VPt2SSe5 (Cm)

The starting structure is that of PtSe2 (P-3m1), with 1/3 of the Pt replaced by V and 1/6 of the Se replaced by S in one ordered arrangement.

Structure relaxed by r2SCAN+D3(BJ) in our DFT code. Also run on that structure: the hybrid HSE06+D3(BJ) (our DFT code). Relaxed separately: rVV10 (our DFT code).

Computing times, on virtual CPUs of a shared AMD EPYC server
Method | k-points | One run
r2SCAN+D3(BJ) (our DFT code) | 9×9×4 | 2.1 min on 4 CPUs
r2SCAN+D3(BJ) (VASP) | 9×9×4 | not given
rVV10 (our DFT code) | 9×9×4 | 2.4 min on 2 CPUs
r2SCAN (our DFT code) | 9×9×4 | 2.8 min on 2 CPUs
MVS (VASP) | 9×9×4 | not given
HSE06+D3(BJ) (our DFT code) | 5×5×2 | 96 s on 4 CPUs
One run is the wall time to compute the 9-atom cell from scratch, at fixed geometry with those k-points, plus any analysis of its bands, orbitals and charges, which differs between methods.

Spin-orbit coupling is left out of the properties listed below, though the crystal holds Pt. The formation energy's elemental references include the S8 molecule. Bulk VPt2SSe5 was computed with parallel spins. At its relaxed geometry under rVV10, the lower of two antiparallel starts ends within 15 meV per magnetic atom, so the true order is left open.

The crystal is monoclinic (Cm). Its primitive cell in fractional coordinates:
a, b, c = 6.787, 6.787, 8.153 Å; α, β, γ = 103.57°, 103.57°, 30.98°
S 0.1962 0.1962 0.129
V 0.0202 0.0202 0.0357
Se 0.8179 0.8179 0.8681
Se 0.5234 0.5234 0.8141
Se 0.141 0.141 0.5122
Se 0.8498 0.8498 0.4653
Se 0.4608 0.4608 0.1997
Pt 0.3324 0.3324 0.667
Pt 0.6584 0.6584 0.3088

At 0 K, rVV10 finds no imaginary vibration at the zone centre.

Band gap (eV): r2SCAN+D3(BJ) gives 0.05, HSE06+D3(BJ) gives 0.39, rVV10 gives 0.00
Formation energy (eV/atom): r2SCAN+D3(BJ) gives −0.557, rVV10 gives −0.436
Spin moment per atom (μB): r2SCAN+D3(BJ) gives 0.11, HSE06+D3(BJ) gives 0.11, rVV10 gives 0.12
Volume per atom (Å³): r2SCAN+D3(BJ) gives 20.83, rVV10 gives 21.48

The r2SCAN+D3(BJ) gap is so narrow that the bands may be crossed or inverted.